Crystal record: CuScF4 (R-3m)

CuScF4 was built from CuGaF4 (R-3m; itself made from CdF2 by substitution) by replacing Ga by Sc.

Structure relaxed by PBE in the program GPAW. Relaxed separately: the machine-learned potential SevenNet-0.

Computing times, on virtual CPUs of a shared server
Method | k-points | One run
PBE (GPAW) | 12×12×12 | 4.2 min on 8 CPUs
SevenNet-0 | n/a | under 1 s on 1 CPU
One run is the wall time to compute the 6-atom cell from scratch, at fixed geometry with those k-points, plus any analysis of its bands, orbitals and charges, which differs between methods.

A machine-learned potential finds that this structure, once disturbed, distorts and gains at least 100 meV per atom.

The crystal is trigonal (R-3m). Its primitive cell in fractional coordinates:
a, b, c = 3.73, 3.73, 6.473 Å; α, β, γ = 106.75°, 90°, 60°
F 0.3893 0.2214 0.8321
F 0.1406 0.7189 0.5783
F 0.8594 0.2811 0.4217
F 0.6107 0.7786 0.1679
Cu 0 0 0
Sc 0.5 0 0.5

Sc has 8 F at 2.03 to 2.21 Å; Cu has 8 F at 2.38 to 2.57 Å.

Band gap (eV): PBE gives 0.68
Formation energy (eV/atom): PBE gives −2.769, SevenNet-0 gives −2.768
Volume per atom (Å³): PBE gives 12.26, SevenNet-0 gives 12.55
Harmonic-mean electron mass (m_e): PBE gives 0.622

In PBE the gap is indirect; the valence edge is mainly Cu d; the conduction edge is mainly Cu s.

At 0 K, SevenNet-0 finds it unstable against strain.